Relaxed structures: Ba2TiPbO6

In Ba2TiPbO6, one O atom in 18 was replaced by N or F. All runs used one cell of 30 atoms, in which the atoms and the lattice relaxed.

N substituting for O in Ba2TiPbO6 (Fm-3m), 1 in 18, spin-polarized, relaxed in r2SCAN (VASP):
30
Lattice="0 -4.1471 -4.1471 0 -4.1471 4.1471 -12.4572 0 4.1471" pbc="T T T"
O -0.007 -4.147 -2.173
O -4.148 -4.147 -1.973
O -0.007 -6.32 0
O -4.148 -6.12 0
N -10.47 -4.147 0
Pb -8.287 -4.147 0
O -6.132 -4.147 0
Ti -4.154 -4.147 0
O -2.171 -4.147 0
Pb 0 -4.147 0
O -4.148 -2.174 0
O -0.007 -1.974 0
O -4.148 -4.147 1.973
Ba -10.364 -6.221 2.074
Ba -6.238 -6.221 2.074
Ba -2.098 -6.221 2.074
Ba -10.364 -2.074 2.074
Ba -6.238 -2.074 2.074
Ba -2.098 -2.074 2.074
O -8.281 -4.147 2.186
O -0.007 -4.147 2.173
O -8.281 -6.108 4.147
O -10.292 -4.147 4.147
Ti -8.294 -4.147 4.147
O -6.311 -4.147 4.147
Pb -4.169 -4.147 4.147
O -2.007 -4.147 4.147
Ti -0.055 -4.147 4.147
O -8.281 -2.186 4.147
O -8.281 -4.147 6.108

N substituting for O in Ba2TiPbO6 (Fm-3m), 1 in 18, spin-polarized, relaxed in PBEsol (Quantum ESPRESSO):
30
Lattice="0 -4.13 -4.13 0 -4.13 4.13 -12.399 0 4.13" pbc="T T T"
O -0.004 -4.13 -2.171
O -4.127 -4.13 -1.958
O -0.004 -6.301 0
O -4.127 -6.088 0
N -10.431 -4.13 0
Pb -8.257 -4.13 0
O -6.096 -4.13 0
Ti -4.141 -4.13 0
O -2.165 -4.13 0
Pb 0 -4.13 0
O -4.127 -2.172 0
O -0.004 -1.959 0
O -4.127 -4.13 1.958
Ba -10.315 -6.195 2.065
Ba -6.212 -6.195 2.065
Ba -2.09 -6.195 2.065
Ba -10.315 -2.065 2.065
Ba -6.212 -2.065 2.065
Ba -2.09 -2.065 2.065
O -8.241 -4.13 2.184
O -0.004 -4.13 2.171
O -8.241 -6.076 4.13
O -10.237 -4.13 4.13
Ti -8.257 -4.13 4.13
O -6.29 -4.13 4.13
Pb -4.15 -4.13 4.13
O -1.99 -4.13 4.13
Ti -0.051 -4.13 4.13
O -8.241 -2.184 4.13
O -8.241 -4.13 6.076

F substituting for O in Ba2TiPbO6 (Fm-3m), 1 in 18, relaxed in r2SCAN (VASP):
30
Lattice="0 -4.157 -4.157 0 -4.157 4.157 -12.6109 0 4.157" pbc="T T T"
O -4.155 -4.157 -1.983
O -4.155 -6.14 0
F -10.68 -4.157 0
Pb -8.279 -4.157 0
O -6.077 -4.157 0
Ti -4.169 -4.157 0
O -2.157 -4.157 0
O -4.155 -2.174 0
O -12.598 -4.157 1.953
O -4.155 -4.157 1.983
Ba -10.501 -6.236 2.079
Ba -6.305 -6.236 2.079
Ba -2.124 -6.236 2.079
Ba -10.501 -2.079 2.079
Ba -6.305 -2.079 2.079
Ba -2.124 -2.079 2.079
O -8.446 -4.157 2.213
O -12.598 -6.361 4.157
O -8.446 -6.101 4.157
Pb -12.608 -4.157 4.157
O -10.456 -4.157 4.157
Ti -8.434 -4.157 4.157
O -6.418 -4.157 4.157
Pb -4.251 -4.157 4.157
O -2.023 -4.157 4.157
Ti -0.179 -4.157 4.157
O -8.446 -2.213 4.157
O -12.598 -1.953 4.157
O -8.446 -4.157 6.101
O -12.598 -4.157 6.361

F substituting for O in Ba2TiPbO6 (Fm-3m), 1 in 18, relaxed in PBEsol (Quantum ESPRESSO):
30
Lattice="0 -4.1393 -4.1393 0 -4.1393 4.1393 -12.5543 0 4.1393" pbc="T T T"
O -4.135 -4.139 -1.967
O -4.135 -6.106 0
F -10.626 -4.139 0
Pb -8.245 -4.139 0
O -6.049 -4.139 0
Ti -4.151 -4.139 0
O -2.159 -4.139 0
O -4.135 -2.173 0
O -12.536 -4.139 1.938
O -4.135 -4.139 1.967
Ba -10.455 -6.209 2.07
Ba -6.28 -6.209 2.07
Ba -2.118 -6.209 2.07
Ba -10.455 -2.07 2.07
Ba -6.28 -2.07 2.07
Ba -2.118 -2.07 2.07
O -8.409 -4.139 2.206
O -12.536 -6.341 4.139
O -8.409 -6.073 4.139
Pb -12.551 -4.139 4.139
O -10.392 -4.139 4.139
Ti -8.401 -4.139 4.139
O -6.401 -4.139 4.139
Pb -4.236 -4.139 4.139
O -2.011 -4.139 4.139
Ti -0.178 -4.139 4.139
O -8.409 -2.206 4.139
O -12.536 -1.938 4.139
O -8.409 -4.139 6.073
O -12.536 -4.139 6.341
